Relaxed structures from a DFT study of Se on O's site in HfO2 (P21/c)

They can include metastable forms and reference structures, such as a clean host or a free molecule. Learned potentials proposed many of the starting structures, and made any amorphous part.

A periodic cell (Hf48O95Se, charge +6), relaxed in r2SCAN:
144
Lattice="-4.249 10.3634 -5.2171 -4.249 -10.3634 -5.2171 -6.8419 0 10.4537" pbc="T T T"
Hf -7.744 0.018 -9.038
O -8.675 -1.345 -7.757
O -9 1.259 -7.844
Se -6.356 2.442 -7.783
O -6.853 -4.274 -7.036
Hf -10.312 -0.245 -6.754
Hf -8.052 -2.803 -6.302
O -6.269 3.405 -6.166
Hf -8.413 2.449 -6.115
O -6.357 -1.593 -5.988
O -4.454 -9.124 -5.342
O -4.5 -3.917 -5.331
O -9.757 1.236 -5.265
O -4.477 1.203 -5.315
O -4.452 6.457 -5.338
O -9.122 -1.25 -5.135
O -7.249 1.566 -4.699
O -7.283 6.851 -4.462
O -7.284 -3.46 -4.447
Hf -5.606 -7.55 -4.154
Hf -5.636 7.947 -4.151
Hf -10.681 -2.359 -4.131
Hf -5.607 -2.363 -4.12
Hf -5.547 2.752 -4.122
Hf -8.477 -4.954 -3.721
Hf -3.466 -4.915 -3.725
Hf -8.48 0.167 -3.693
Hf -3.333 0.217 -3.691
Hf -8.459 5.392 -3.678
Hf -3.334 5.421 -3.68
O -6.781 4.215 -3.487
O -6.739 -6.035 -3.424
O -11.886 -0.859 -3.377
O -6.773 -0.9 -3.388
O -10.035 -3.83 -2.729
O -4.922 -3.847 -2.736
O -10.027 1.34 -2.686
O -4.92 1.341 -2.738
O -4.93 6.511 -2.74
O -4.453 -6.534 -2.484
O -9.552 -1.308 -2.511
O -4.438 -1.336 -2.513
O -4.429 3.847 -2.528
O -9.57 3.856 -2.523
O -2.568 -4.354 -1.874
O -7.639 0.943 -1.927
O -7.736 -4.279 -1.827
O -2.606 0.88 -1.833
O -7.703 6.056 -1.839
O -12.831 0.948 -1.742
Hf -6.093 -5.364 -1.53
Hf -11.136 -0.188 -1.547
Hf -5.977 -0.222 -1.53
Hf -5.974 4.98 -1.55
Hf -8.779 2.403 -1.177
Hf -8.905 -2.778 -1.092
Hf -3.78 -2.815 -1.109
Hf -3.783 2.382 -1.092
Hf -8.887 7.572 -1.097
O -7.178 -6.919 -0.796
O -7.208 -1.658 -0.786
O -2.079 -1.743 -0.832
O -7.125 3.477 -0.84
O -2.049 3.465 -0.797
O -7.188 8.649 -0.799
O -12.348 -1.617 -0.725
O -10.499 -3.863 -0.102
O -5.352 -3.934 -0.133
O -10.441 1.288 -0.052
O -5.325 1.252 -0.117
O -5.352 6.446 -0.131
O -10.454 6.474 -0.122
O -9.835 4.013 0.014
O -9.989 -6.4 0.105
O -4.846 -1.283 0.1
O -9.998 -1.24 0.089
O -4.843 3.933 0.097
O -4.944 -6.438 0.155
O -8.106 1.706 0.717
O -8.24 -8.622 0.829
O -13.28 -3.395 0.835
O -8.145 -3.45 0.775
O -3.009 1.698 0.796
Hf -11.244 2.893 0.812
O -8.139 6.944 0.791
O -13.291 1.763 0.941
Hf -6.398 -2.406 1.044
Hf -11.571 -2.34 1.095
Hf -6.403 2.825 1.073
Hf -6.565 -7.56 1.162
Hf -9.143 0.127 1.419
Hf -9.354 -4.912 1.504
Hf -4.235 0.217 1.513
Hf -9.244 5.449 1.523
O -7.66 -6.028 1.82
O -7.548 -0.873 1.801
O -2.5 -0.879 1.794
O -7.587 4.319 1.801
O -12.835 3.981 1.916
O -12.798 -0.721 1.969
O -10.901 -3.799 2.513
O -5.77 -3.838 2.48
O -5.817 1.339 2.494
O -10.906 6.507 2.493
O -10.392 3.9 2.627
O -10.416 -6.492 2.737
O -10.415 -1.282 2.7
O -5.313 -1.317 2.736
O -11.585 1.705 2.719
O -5.281 3.861 2.714
O -10.415 9.028 2.713
O -8.854 0.906 3.286
O -8.56 -4.267 3.368
O -3.476 0.888 3.394
O -8.562 6.094 3.41
Hf -6.837 -5.303 3.629
Hf -12.001 -5.378 3.698
Hf -6.86 -0.206 3.715
Hf -6.83 4.999 3.689
Hf -11.875 5.123 3.723
Hf -11.819 -0.347 3.813
Hf -9.816 -7.936 4.102
Hf -9.724 -2.849 4.145
Hf -4.671 2.384 4.116
Hf -9.719 7.586 4.125
Hf -9.726 2.481 4.216
O -8.078 -1.673 4.422
O -8.052 3.511 4.426
O -8.034 -6.814 4.468
O -6.275 1.277 5.085
O -10.808 -1.317 5.349
O -5.749 -1.225 5.318
O -10.905 3.936 5.32
O -10.901 9.064 5.287
O -10.833 -6.437 5.36
O -8.961 -3.593 5.992
O -9.014 1.749 6.016
Hf -7.289 -2.374 6.28
Hf -7.279 2.835 6.312
Hf -5.114 0.214 6.756
O -8.484 -0.891 7.017
O -8.478 4.332 7.032
O -6.654 1.357 7.725
Hf -7.767 -0.228 8.878

A periodic cell (Hf48O95Se, charge +5, atomic moments summing to 0.8 μB), relaxed in r2SCAN:
144
Lattice="-4.249 10.3634 -5.2171 -4.249 -10.3634 -5.2171 -6.8419 0 10.4537" pbc="T T T"
Hf -7.733 0.027 -9.013
O -8.998 1.271 -7.825
O -8.672 -1.337 -7.737
Se -6.367 2.499 -7.693
O -6.858 -4.286 -7.018
Hf -10.318 -0.249 -6.731
Hf -8.037 -2.797 -6.289
Hf -8.446 2.476 -6.096
O -6.37 3.507 -6.092
O -6.342 -1.584 -5.998
O -4.528 1.261 -5.404
O -4.439 -9.118 -5.308
O -4.513 -3.911 -5.313
O -9.772 1.238 -5.258
O -4.463 6.469 -5.311
O -9.123 -1.246 -5.12
O -7.269 1.589 -4.688
O -7.289 -3.444 -4.429
O -7.293 6.861 -4.43
Hf -5.619 -7.536 -4.127
Hf -10.694 -2.361 -4.116
Hf -5.61 -2.337 -4.124
Hf -5.558 2.775 -4.115
Hf -5.636 7.954 -4.128
Hf -8.497 -4.941 -3.704
Hf -3.49 -4.897 -3.69
Hf -8.486 0.184 -3.687
Hf -3.336 0.223 -3.681
Hf -3.344 5.41 -3.668
Hf -8.479 5.409 -3.646
O -6.769 -6.027 -3.407
O -11.889 -0.859 -3.369
O -6.78 -0.887 -3.38
O -6.798 4.221 -3.441
O -4.922 1.343 -2.753
O -10.058 -3.828 -2.709
O -4.953 -3.824 -2.714
O -10.027 1.337 -2.703
O -4.933 6.515 -2.722
O -4.517 -6.496 -2.45
O -9.554 -1.309 -2.492
O -4.447 -1.325 -2.498
O -4.441 3.848 -2.505
O -9.581 3.854 -2.475
O -7.645 0.951 -1.909
O -7.765 -4.267 -1.809
O -2.591 -4.324 -1.845
O -2.614 0.883 -1.814
O -7.715 6.057 -1.81
O -12.848 0.921 -1.716
Hf -6.12 -5.341 -1.499
Hf -11.132 -0.194 -1.53
Hf -5.994 -0.222 -1.516
Hf -5.987 4.979 -1.524
Hf -8.802 2.395 -1.15
Hf -8.922 -2.766 -1.061
Hf -3.8 -2.8 -1.082
Hf -3.79 2.384 -1.077
Hf -8.909 7.562 -1.069
O -7.196 -6.907 -0.768
O -7.212 -1.666 -0.771
O -2.088 -1.73 -0.802
O -7.143 3.482 -0.799
O -2.057 3.464 -0.775
O -7.197 8.639 -0.787
O -12.332 -1.648 -0.723
O -12.279 3.488 -0.697
O -10.505 -3.872 -0.083
O -5.364 -3.924 -0.105
O -10.407 1.288 -0.146
O -5.335 1.26 -0.113
O -10.471 6.447 -0.08
O -5.355 6.453 -0.114
O -10.005 -6.411 0.133
O -4.863 -1.269 0.118
O -10.007 -1.223 0.134
O -4.853 3.937 0.118
O -9.868 3.974 0.084
O -4.973 -6.421 0.197
O -8.16 -3.461 0.807
O -8.132 1.723 0.775
O -3.014 1.7 0.811
O -8.151 6.925 0.82
O -8.236 -8.628 0.853
O -13.285 -3.404 0.854
Hf -11.233 2.782 0.924
O -13.278 1.761 1.016
Hf -11.563 -2.359 1.114
Hf -6.433 -2.382 1.087
Hf -6.415 2.822 1.099
Hf -6.575 -7.559 1.19
Hf -9.363 -4.932 1.531
Hf -9.229 0.196 1.512
Hf -4.238 0.215 1.528
Hf -9.27 5.432 1.546
O -7.588 -0.883 1.837
O -2.496 -0.871 1.814
O -7.607 4.31 1.83
O -7.675 -6.044 1.864
O -12.877 4.026 1.943
O -12.778 -0.731 1.959
O -10.914 -3.838 2.526
O -5.798 -3.847 2.519
O -10.831 1.317 2.475
O -5.789 1.336 2.505
O -10.915 6.502 2.523
O -10.378 -1.369 2.742
O -5.291 -1.333 2.739
O -10.457 3.875 2.687
O -5.297 3.861 2.738
O -10.426 9.024 2.743
O -10.428 -6.51 2.761
O -8.588 -4.317 3.42
O -8.589 0.861 3.427
O -3.471 0.893 3.415
O -8.585 6.074 3.437
Hf -12.004 -5.382 3.714
Hf -6.864 -5.356 3.698
Hf -6.856 -0.223 3.729
Hf -6.851 4.985 3.715
Hf -11.766 -0.325 3.761
Hf -11.895 5.131 3.758
Hf -9.8 -7.929 4.131
Hf -9.72 2.394 4.136
Hf -4.679 2.378 4.141
Hf -9.722 7.582 4.148
Hf -9.722 -2.864 4.169
O -8.05 -1.734 4.449
O -8.062 3.493 4.431
O -6.25 1.263 5.12
O -10.923 3.936 5.332
O -10.897 9.071 5.31
O -10.843 -6.435 5.395
O -10.801 -1.279 5.358
O -5.741 -1.251 5.357
O -8.981 -3.581 6.038
O -9.056 1.744 6.023
Hf -7.3 -2.378 6.313
Hf -7.311 2.815 6.317
Hf -5.123 0.211 6.777
O -8.491 -0.881 7.042
O -8.49 4.319 7.052
O -6.671 1.348 7.744
Hf -7.768 -0.22 8.902

A periodic cell (Hf48O95Se, charge +2), relaxed in r2SCAN:
144
Lattice="-4.249 10.3634 -5.2171 -4.249 -10.3634 -5.2171 -6.8419 0 10.4537" pbc="T T T"
Hf -7.652 0.146 -8.992
O -9.01 1.377 -7.91
O -8.658 -1.311 -7.683
O -6.891 -4.358 -7.009
Hf -10.28 -0.233 -6.692
Hf -8.061 -2.86 -6.305
Hf -8.219 2.59 -6.281
O -6.262 -1.82 -6.132
O -6.329 3.372 -6.099
Se -7.013 0.299 -5.704
O -4.504 -9.131 -5.33
O -4.486 -3.943 -5.321
O -9.68 1.289 -5.288
O -4.361 1.273 -5.343
O -4.5 6.435 -5.333
O -9.235 -1.342 -5.053
O -7.299 1.769 -4.453
O -7.298 -3.477 -4.435
O -7.31 6.908 -4.4
Hf -5.599 -7.542 -4.138
Hf -10.758 -2.408 -4.103
Hf -5.583 -2.405 -4.125
Hf -5.498 2.85 -4.132
Hf -5.604 7.972 -4.129
Hf -8.501 -4.965 -3.702
Hf -3.362 -4.96 -3.693
Hf -3.323 0.23 -3.681
Hf -8.479 5.415 -3.666
Hf -3.345 5.404 -3.69
Hf -8.572 0.105 -3.604
O -6.785 -6.046 -3.413
O -11.894 -0.886 -3.366
O -6.757 4.285 -3.443
O -6.824 -0.999 -3.308
O -4.939 1.339 -2.757
O -10.061 -3.845 -2.706
O -4.943 -3.823 -2.719
O -10.075 1.32 -2.685
O -4.934 6.522 -2.718
O -4.506 -6.437 -2.501
O -4.442 -1.321 -2.501
O -9.555 3.833 -2.487
O -4.437 3.846 -2.504
O -9.59 -1.335 -2.447
O -7.761 -4.275 -1.811
O -2.638 -4.333 -1.787
O -12.871 0.859 -1.75
O -7.722 0.884 -1.832
O -2.622 0.865 -1.803
O -7.727 6.044 -1.806
Hf -6.088 -5.338 -1.524
Hf -11.164 -0.212 -1.472
Hf -6.014 -0.235 -1.511
Hf -6.021 4.947 -1.52
Hf -3.8 -2.799 -1.084
Hf -8.905 2.373 -1.078
Hf -3.793 2.367 -1.078
Hf -8.928 7.541 -1.076
Hf -8.923 -2.793 -1.039
O -7.189 -6.891 -0.788
O -2.075 -1.73 -0.801
O -2.069 3.443 -0.8
O -7.188 3.461 -0.799
O -7.23 8.644 -0.796
O -12.337 -1.705 -0.733
O -7.216 -1.694 -0.745
O -10.496 -3.905 -0.081
O -5.37 -3.917 -0.106
O -5.347 1.249 -0.113
O -10.467 1.258 -0.09
O -10.49 6.418 -0.098
O -5.382 6.399 -0.108
O -9.968 -6.424 0.13
O -4.905 -6.412 0.13
O -10.01 -1.25 0.14
O -4.869 -1.263 0.123
O -9.989 3.907 0.131
O -4.869 3.909 0.112
O -8.187 -8.645 0.835
O -8.163 -3.471 0.829
O -8.132 1.713 0.797
O -3.032 1.706 0.81
O -8.193 6.871 0.804
O -13.296 -3.429 0.856
O -13.303 1.71 0.919
Hf -6.49 -7.575 1.123
Hf -11.574 -2.376 1.121
Hf -6.441 -2.377 1.104
Hf -11.567 2.792 1.108
Hf -6.427 2.81 1.094
Hf -9.342 -4.971 1.544
Hf -9.271 0.219 1.494
Hf -4.218 0.211 1.536
Hf -9.345 5.369 1.539
O -7.632 -6.06 1.835
O -7.589 -0.862 1.821
O -2.471 -0.854 1.827
O -12.735 4.319 1.809
O -7.62 4.297 1.824
O -12.709 -0.77 1.932
O -10.916 -3.868 2.525
O -5.799 -3.86 2.513
O -10.875 1.295 2.51
O -5.777 1.333 2.505
O -10.911 6.489 2.515
O -10.299 -1.418 2.707
O -5.297 -1.342 2.738
O -10.43 3.82 2.737
O -5.302 3.852 2.731
O -10.42 -6.531 2.757
O -10.426 9.007 2.75
O -8.589 -4.36 3.445
O -8.595 0.846 3.43
O -3.457 0.887 3.42
O -8.593 6.047 3.436
Hf -11.991 -5.407 3.713
Hf -6.869 -5.429 3.72
Hf -11.631 -0.266 3.706
Hf -6.861 -0.228 3.719
Hf -12.002 4.96 3.692
Hf -6.86 4.977 3.706
Hf -9.695 2.399 4.147
Hf -4.658 2.376 4.142
Hf -9.775 7.529 4.145
Hf -9.784 -7.989 4.17
Hf -9.715 -2.88 4.166
O -8.054 -6.938 4.448
O -8.031 -1.745 4.428
O -8.015 3.471 4.437
O -6.222 1.254 5.115
O -10.857 3.939 5.337
O -10.861 9.097 5.348
O -10.859 -6.452 5.367
O -10.807 -1.277 5.35
O -5.737 -1.265 5.356
O -9.016 -3.47 6.058
O -8.982 1.739 6.06
Hf -7.292 -2.389 6.324
Hf -7.278 2.811 6.334
Hf -5.102 0.206 6.768
O -8.472 -0.875 7.035
O -8.473 4.322 7.032
O -6.658 1.326 7.738
Hf -7.75 -0.227 8.914

A periodic cell (Hf24O47Se, charge -1, atomic moments summing to 0.8 μB), relaxed in r2SCAN:
72
Lattice="5.9776 -5.1817 -5.2301 5.9776 5.1817 -5.2301 3.3847 0 10.4407" pbc="T T T"
O 8.445 0.884 -7.076
Hf 10.189 -0.183 -6.815
O 8.953 -1.685 -6.088
O 10.692 1.353 -5.38
O 6.174 -1.234 -5.152
O 11.227 -1.239 -5.161
O 6.19 3.945 -5.182
O 7.972 -3.439 -4.423
O 7.956 1.788 -4.434
Hf 9.721 -2.345 -4.191
Hf 9.701 2.815 -4.168
Hf 6.819 0.235 -3.753
Hf 11.975 0.269 -3.822
O 8.533 -0.842 -3.478
O 5.24 -3.785 -2.824
O 5.243 1.332 -2.791
O 10.337 1.313 -2.779
O 5.701 -1.259 -2.562
O 10.856 -1.316 -2.565
O 5.691 3.773 -2.618
O 12.651 0.789 -1.852
O 7.517 0.797 -1.829
O 2.416 0.912 -1.842
Hf 9.3 -0.203 -1.588
Hf 14.398 -0.204 -1.614
Hf 4.126 -0.121 -1.587
Se 7.291 -4.72 -1.204
Hf 6.243 -2.535 -1.056
Hf 6.455 2.395 -1.142
O 8.346 3.189 -0.967
O 2.998 -1.691 -0.866
O 8.093 -1.734 -0.872
O 9.973 1.215 -0.15
O 4.813 1.325 -0.177
O 10.42 -1.263 0.048
O 5.24 -1.13 0.058
O 12.254 1.735 0.744
O 7.12 1.817 0.778
O 6.953 -3.137 1.022
Hf 8.886 2.806 0.992
Hf 8.809 -2.34 1.053
Hf 0.838 0.193 1.436
Hf 11.078 0.222 1.468
Hf 5.963 0.29 1.491
O 12.805 -0.834 1.724
O 7.774 -0.695 1.689
O 7.73 4.377 1.678
O 2.627 -0.798 1.76
O 9.474 -3.812 2.438
O 9.524 1.371 2.448
O 4.369 1.368 2.475
O 5.07 -1.4 2.577
O 10 -1.317 2.671
O 10.008 3.878 2.661
O 6.667 0.855 3.406
Hf 3.611 -0.327 3.644
Hf 8.417 -0.183 3.628
Hf 5.551 -2.848 4.057
Hf 10.618 -2.761 4.097
Hf 5.518 2.415 4.098
Hf 10.656 2.398 4.063
O 7.288 -1.746 4.308
O 7.279 3.439 4.325
O 9.063 -3.922 5.033
O 9.076 1.272 5.039
O 4.013 1.249 5.081
O 4.581 -1.267 5.298
O 6.276 1.763 5.999
Hf 7.963 -2.346 6.236
Hf 7.99 2.807 6.241
Hf 5.079 0.254 6.691
O 6.805 -0.825 6.96

A periodic cell (Hf48O95Se, charge +6), relaxed in r2SCAN:
144
Lattice="-4.249 10.3634 -5.2171 -4.249 -10.3634 -5.2171 -6.8419 0 10.4537" pbc="T T T"
Hf -7.616 0.113 -9.05
O -8.614 -1.388 -7.75
O -8.783 1.262 -7.732
O -6.84 -4.321 -7.027
Hf -10.254 -0.132 -6.792
Hf -8.06 -2.933 -6.386
Hf -8.222 2.639 -6.207
O -6.243 -1.73 -6.058
O -6.294 -6.884 -6.004
O -6.35 3.309 -6.049
Se -6.948 -0.163 -5.381
O -4.513 -9.118 -5.289
O -4.467 -3.942 -5.311
O -8.588 -0.866 -5.268
O -4.535 1.175 -5.345
O -4.494 6.413 -5.323
O -9.724 1.362 -5.21
O -7.332 1.536 -4.496
O -7.263 -3.386 -4.428
O -7.308 6.929 -4.38
Hf -5.586 -7.507 -4.16
Hf -5.434 -2.557 -4.124
Hf -5.527 2.815 -4.109
Hf -5.584 7.967 -4.139
Hf -10.836 -2.445 -4.036
O -6.612 -0.708 -3.78
Hf -3.3 -5.002 -3.67
Hf -8.469 -4.919 -3.687
Hf -3.334 0.204 -3.685
Hf -3.339 5.373 -3.713
Hf -8.481 5.444 -3.635
O -6.763 -6 -3.428
Hf -8.81 0.384 -3.427
O -6.791 4.242 -3.416
O -11.871 -0.84 -3.337
O -4.885 -3.876 -2.7
O -10.048 -3.818 -2.677
O -4.948 1.341 -2.725
O -4.927 6.471 -2.725
O -10.209 1.455 -2.582
O -4.515 -6.496 -2.498
O -9.553 -1.277 -2.548
O -4.537 -1.347 -2.509
O -4.437 3.843 -2.507
O -9.559 3.898 -2.472
O -7.729 -4.237 -1.823
O -7.734 0.943 -1.844
O -2.642 0.86 -1.804
O -7.69 6.107 -1.783
O -2.632 -4.376 -1.745
O -12.916 0.85 -1.717
Hf -6.081 -5.323 -1.524
Hf -5.939 -0.129 -1.457
Hf -6.015 4.963 -1.523
Hf -11.231 -0.19 -1.417
Hf -8.892 -2.752 -1.058
Hf -3.777 -2.807 -1.063
Hf -3.757 2.403 -1.08
Hf -8.897 7.59 -1.075
Hf -8.919 2.492 -1
O -7.174 -1.64 -0.897
O -7.214 -6.844 -0.783
O -2.076 -1.733 -0.801
O -7.183 3.508 -0.77
O -12.359 -1.697 -0.715
O -6.958 8.69 -0.693
O -10.484 -3.884 -0.082
O -5.364 -3.886 -0.101
O -10.44 1.273 -0.061
O -5.329 1.295 -0.101
O -10.435 6.451 -0.1
O -5.336 6.526 -0.089
O -9.998 -6.41 0.126
O -4.91 -6.367 0.139
O -10 -1.238 0.091
O -4.858 -1.208 0.111
O -9.99 3.936 0.147
O -4.86 3.985 0.106
O -8.15 -3.409 0.794
O -3.009 1.743 0.817
O -8.105 1.762 0.811
O -8.224 -8.595 0.853
O -13.291 -3.44 0.854
O -13.27 1.682 0.906
O -8.211 6.932 0.859
Hf -6.569 -7.48 1.115
Hf -11.549 -2.427 1.078
Hf -6.407 -2.363 1.076
Hf -11.56 2.782 1.098
Hf -6.403 2.87 1.117
Hf -9.345 -4.937 1.525
Hf -9.21 0.231 1.455
Hf -4.209 0.25 1.539
Hf -9.361 5.366 1.576
O -7.627 -5.965 1.828
O -7.516 -0.819 1.77
O -2.436 -0.808 1.816
O -12.722 4.283 1.848
O -7.61 4.341 1.828
O -12.69 -0.787 1.978
O -10.904 -3.851 2.529
O -5.777 -3.792 2.531
O -10.847 1.303 2.5
O -5.756 1.369 2.514
O -10.926 6.481 2.529
O -10.405 -6.521 2.737
O -10.219 -1.42 2.658
O -5.226 -1.301 2.75
O -10.415 3.824 2.747
O -5.289 3.893 2.731
O -10.427 9.008 2.726
O -8.582 -4.345 3.432
O -8.615 0.816 3.43
O -3.415 0.947 3.409
O -8.592 6.061 3.447
Hf -11.513 -0.281 3.576
Hf -11.941 -5.404 3.685
Hf -6.868 -5.381 3.729
Hf -6.841 -0.205 3.712
Hf -11.992 4.943 3.717
Hf -6.869 4.985 3.717
Hf -4.681 2.411 4.145
Hf -9.796 7.529 4.143
Hf -9.784 -7.965 4.173
Hf -9.655 -2.864 4.175
Hf -9.706 2.389 4.152
O -8.043 -6.921 4.444
O -7.982 -1.746 4.422
O -8.038 3.453 4.417
O -6.239 1.265 5.115
O -10.77 -1.316 5.312
O -5.685 -1.243 5.345
O -10.892 3.889 5.349
O -10.863 9.09 5.304
O -10.832 -6.44 5.361
O -9.059 1.733 6.042
O -8.99 -3.485 6.066
Hf -7.266 -2.377 6.329
Hf -7.295 2.799 6.324
Hf -5.113 0.225 6.772
O -8.49 -0.883 7.037
O -8.476 4.301 7.039
O -6.682 1.334 7.742
Hf -7.754 -0.218 8.908

A periodic cell (Hf24O47Se, charge +1, atomic moments summing to 0.8 μB), relaxed in r2SCAN:
72
Lattice="5.9776 -5.1817 -5.2301 5.9776 5.1817 -5.2301 3.3847 0 10.4407" pbc="T T T"
O 8.439 0.826 -6.982
Hf 10.143 -0.305 -6.737
Hf 7.287 -2.818 -6.265
Hf 7.303 2.389 -6.301
O 9.033 -1.807 -6.021
O 10.712 1.163 -5.278
O 11.364 -1.294 -5.129
O 6.252 -1.242 -5.082
O 6.208 3.934 -5.103
O 8.022 -3.467 -4.371
O 7.974 1.828 -4.349
Hf 9.772 -2.393 -4.106
Hf 9.717 2.858 -4.115
Hf 6.885 0.229 -3.696
Hf 12.035 0.21 -3.734
O 8.738 -0.639 -3.588
O 5.199 -3.876 -2.714
O 5.315 1.315 -2.712
O 10.477 1.425 -2.735
O 5.717 -1.357 -2.494
O 11.025 -1.261 -2.523
O 5.748 3.797 -2.511
O 2.47 0.853 -1.783
O 12.737 0.897 -1.824
O 7.394 -4.56 -1.669
Se 8.411 -2.212 -1.691
O 7.635 0.782 -1.744
Hf 9.536 0.042 -1.58
Hf 4.197 -0.186 -1.53
Hf 14.44 -0.205 -1.521
Hf 6.094 -2.904 -1.081
Hf 6.447 2.36 -1.074
O 8.22 3.364 -0.852
O 3.07 -1.754 -0.817
O 4.872 1.24 -0.098
O 10.043 1.344 -0.099
O 5.343 -1.285 0.111
O 10.402 -1.195 0.118
O 7.145 -3.367 0.756
O 7.182 1.754 0.829
O 12.305 1.753 0.815
Hf 8.912 2.814 1.088
Hf 8.93 -2.406 1.155
Hf 6.029 0.215 1.524
Hf 11.136 0.235 1.533
Hf 0.852 0.189 1.562
O 7.766 -0.856 1.741
O 12.813 -0.888 1.799
O 2.62 -0.802 1.803
O 7.786 4.379 1.754
O 9.534 -3.83 2.515
O 4.512 1.315 2.495
O 9.556 1.343 2.489
O 4.919 -1.298 2.738
O 10.046 -1.347 2.744
O 10.039 3.853 2.737
O 6.779 0.878 3.417
Hf 3.314 -0.223 3.723
Hf 8.502 -0.18 3.686
Hf 5.636 -2.726 4.144
Hf 5.581 2.387 4.12
O 7.342 -1.696 4.406
O 7.293 3.464 4.406
O 9.096 -3.921 5.13
O 3.979 1.266 5.128
O 9.118 1.259 5.11
O 4.499 -1.22 5.338
O 6.287 1.745 6.023
Hf 8.034 -2.351 6.309
Hf 8.03 2.793 6.305
Hf 5.14 0.219 6.755
O 6.848 -0.836 7.007

A periodic cell (Hf24O47Se, charge +6), relaxed in HSE06:
72
Lattice="5.9776 -5.1817 -5.2301 5.9776 5.1817 -5.2301 3.3847 0 10.4407" pbc="T T T"
O 8.532 0.921 -7.089
Hf 10.198 -0.21 -6.83
Hf 7.258 -2.76 -6.334
Hf 7.294 2.338 -6.333
O 9.02 -1.664 -5.968
O 11.485 -1.2 -5.27
O 10.699 1.252 -5.256
O 6.173 3.85 -5.18
O 6.227 -1.271 -5.108
Hf 10.078 -2.325 -4.427
O 7.987 1.666 -4.391
O 8.047 -3.433 -4.272
Hf 9.612 2.822 -4.052
Hf 6.742 0.22 -3.716
Hf 12.041 0.221 -3.709
O 8.483 -1.241 -3.312
O 5.302 1.296 -2.701
O 10.421 1.346 -2.7
O 5.497 -3.943 -2.628
Se 8.134 -2.75 -2.563
O 10.927 -1.293 -2.627
O 5.822 3.8 -2.58
O 5.788 -1.379 -2.477
O 12.822 0.974 -1.95
O 7.692 0.804 -1.883
O 2.504 0.917 -1.746
Hf 14.45 -0.227 -1.582
Hf 4.14 -0.209 -1.517
Hf 9.467 -0.086 -1.495
Hf 6.573 2.341 -1.167
O 8.225 -1.797 -0.959
Hf 6.092 -2.753 -0.906
O 8.204 3.499 -0.8
O 2.975 -1.684 -0.692
O 4.929 1.246 -0.064
O 10.046 1.257 -0.088
O 10.431 -1.277 0.092
O 5.265 -1.276 0.154
O 7.277 -3.626 0.487
O 12.389 1.63 0.742
O 7.25 1.67 0.716
Hf 8.966 -2.489 1.068
Hf 8.928 2.789 1.119
Hf 0.773 0.003 1.385
Hf 6.182 0.124 1.445
Hf 11.132 0.206 1.532
O 7.747 -0.976 1.724
O 12.822 -0.921 1.824
O 7.726 4.269 1.809
O 2.535 -0.75 1.988
O 9.577 -3.853 2.497
O 9.529 1.3 2.506
O 4.926 -1.295 2.72
O 10.01 -1.338 2.727
O 3.749 1.701 2.722
O 10.05 3.83 2.718
O 6.529 0.872 3.287
Hf 8.457 -0.212 3.688
Hf 3.537 -0.345 3.825
Hf 5.658 -2.817 4.155
Hf 5.598 2.454 4.195
O 7.251 3.504 4.439
O 7.299 -1.671 4.46
O 9.17 -3.949 5.101
O 4.029 1.19 5.144
O 9.063 1.223 5.098
O 4.56 -1.317 5.366
O 6.31 1.687 6.003
Hf 8.04 -2.4 6.301
Hf 7.991 2.753 6.3
Hf 5.164 0.176 6.783
O 6.864 -0.917 7.091

A periodic cell (Hf24O47Se, charge +5, net moment 1 μB), relaxed in HSE06:
72
Lattice="5.9776 -5.1817 -5.2301 5.9776 5.1817 -5.2301 3.3847 0 10.4407" pbc="T T T"
O 8.518 0.887 -7.066
Hf 10.175 -0.248 -6.787
Hf 7.264 -2.751 -6.326
Hf 7.293 2.336 -6.347
O 9.028 -1.719 -5.941
O 11.45 -1.225 -5.219
O 10.676 1.243 -5.248
O 6.168 3.855 -5.175
O 6.24 -1.28 -5.08
O 7.985 1.678 -4.4
Hf 10.084 -2.42 -4.331
O 8.047 -3.432 -4.216
Hf 9.611 2.815 -4.045
Hf 6.731 0.247 -3.722
Hf 12.016 0.216 -3.716
O 8.448 -1.191 -3.303
O 5.278 1.313 -2.742
O 10.406 1.318 -2.707
O 5.487 -3.934 -2.605
O 10.873 -1.311 -2.592
O 5.811 3.814 -2.565
Se 8.095 -2.678 -2.501
O 5.731 -1.341 -2.459
O 7.684 0.853 -1.897
O 12.801 0.958 -1.943
O 2.467 0.904 -1.745
Hf 14.44 -0.231 -1.58
Hf 4.128 -0.19 -1.518
Hf 9.448 -0.073 -1.485
Hf 6.56 2.366 -1.167
Hf 6.036 -2.717 -0.88
O 8.106 -1.691 -0.909
O 8.203 3.53 -0.808
O 2.99 -1.702 -0.71
O 4.956 1.265 -0.17
O 10.045 1.281 -0.095
O 10.405 -1.269 0.075
O 5.236 -1.239 0.194
O 7.236 -3.613 0.492
O 7.233 1.694 0.733
O 12.386 1.628 0.766
Hf 8.931 -2.444 1.069
Hf 8.922 2.806 1.103
Hf 0.755 0.014 1.4
Hf 6.102 0.207 1.518
Hf 11.13 0.193 1.524
O 7.708 -0.986 1.774
O 12.821 -0.93 1.839
O 7.704 4.268 1.813
O 2.531 -0.753 1.969
O 9.549 -3.852 2.466
O 4.49 1.315 2.456
O 9.561 1.302 2.482
O 4.948 -1.374 2.746
O 10.041 -1.354 2.713
O 10.033 3.835 2.713
O 6.773 0.866 3.371
Hf 8.475 -0.227 3.68
Hf 3.579 -0.316 3.761
Hf 5.594 2.384 4.102
Hf 5.666 -2.819 4.16
O 7.232 3.51 4.424
O 7.323 -1.703 4.478
O 3.968 1.257 5.04
O 9.176 -3.948 5.111
O 9.086 1.23 5.088
O 4.557 -1.274 5.357
O 6.27 1.691 5.985
Hf 8.03 -2.389 6.318
Hf 7.96 2.754 6.27
Hf 5.145 0.194 6.77
O 6.834 -0.904 7.08
